Orthorhombic Na2AgCl from first principles

This crystal was built from Cs2AgCl (Cmcm) by replacing Cs by Na.

How was it computed?
PBEsol: plane-wave DFT (VASP), gave the structure
SevenNet-0: machine-learned potential, relaxed for itself
r2SCAN: meta-GGA DFT (VASP), relaxed for itself
GAM: plane-wave DFT (VASP), relaxed for itself

Computing times, on virtual CPUs of a shared Intel Xeon server
Method | k-points | One run
PBEsol (VASP) | 9×9×9 | 3.8 min on 2 CPUs
GAM (VASP) | 9×9×9 | 2.6 min on 6 CPUs
r2SCAN (VASP) | 9×9×9 | 2.8 min on 8 CPUs
HSE06 (VASP) | 5×5×5 | 24 min on 16 CPUs
SevenNet-0 | n/a | under 1 s on 1 CPU
One run is the wall time to compute the 8-atom cell from scratch, at fixed geometry with those k-points, plus any analysis of its bands, orbitals and charges, which differs between methods.

A machine-learned potential finds that this structure, once disturbed, distorts and gains at least 10 meV per atom. GAM is a nonseparable gradient functional of the Minnesota family, made for molecules, including those with transition metals. The density of states is a broadened average over interpolated bands, and can be 20% or more from the value at the Fermi level itself.

Where are the atoms?
Orthorhombic, Cmcm (No. 63), with a = 3.947 Å, b = 23.361 Å, c = 4.152 Å
Cl 4c (0, 0.1923, 1/4)
Ag 4c (0, 0.4636, 1/4)
Na 4c (0, 0.0746, 1/4), 4c (0, 0.3118, 1/4)

What is known of its stability?
At 0 K, PBEsol finds no imaginary vibration at the zone centre, though SevenNet-0 finds it unstable, with imaginary vibration in a supercell of 32 atoms (down to 29i cm⁻¹).

What does the calculation predict?
Property | PBEsol | SevenNet-0 | r2SCAN | GAM
Formation energy (eV/atom) | −0.806 | −0.876 | −0.959 | −0.777
Volume per atom (Å³) | 23.93 | 26.19 | 24.08 | 26.56
Bulk modulus (GPa) | 21 | 17 | n/a | n/a
Density of states at E_F (states/eV per atom) | 0.17 | n/a | 0.14 | 0.17
Shear modulus (GPa) | 8 | 10 | n/a | n/a
Debye temperature from elasticity (K) | 182 | 201 | n/a | n/a
Highest phonon at Γ (cm⁻¹) | 204 | 175 | n/a | n/a

It has no band gap in PBEsol, and the states at the Fermi level are mainly Ag s and Ag p.